Relaxed structures: GdYSb2

One point defect at a time was put into GdYSb2: Y vacancy; Gd-on-Y antisite. The perfect cell has 28 atoms. Its lattice was held, and the atoms relaxed.

A neutral Y vacancy in GdYSb2 (R-3m), 28-atom cell, spin-polarized, relaxed in PBE:
{"group": "R-3", "cell": {"a": 11.672, "c": 21.612}, "sites": [["Gd", "3b", 0, 0, 0.5], ["Gd", "18f", 0.048, 0.8115, 0.1654], ["Sb", "6c", 0, 0, 0.2511], ["Sb", "18f", 0.0477, 0.8096, 0.4158], ["Sb", "18f", 0.0479, 0.8107, 0.9178], ["Y", "18f", 0.0491, 0.8085, 0.6665]]}

A neutral Gd-on-Y antisite in GdYSb2 (R-3m), 28-atom cell, spin-polarized, relaxed in PBE:
{"group": "R-3", "cell": {"a": 11.672, "c": 21.612}, "sites": [["Gd", "3a", 0, 0, 0], ["Gd", "3b", 0, 0, 0.5], ["Gd", "18f", 0.0482, 0.8101, 0.1665], ["Sb", "6c", 0, 0, 0.2507], ["Sb", "18f", 0.0475, 0.8095, 0.4159], ["Sb", "18f", 0.0481, 0.8088, 0.9172], ["Y", "18f", 0.0473, 0.8095, 0.6666]]}
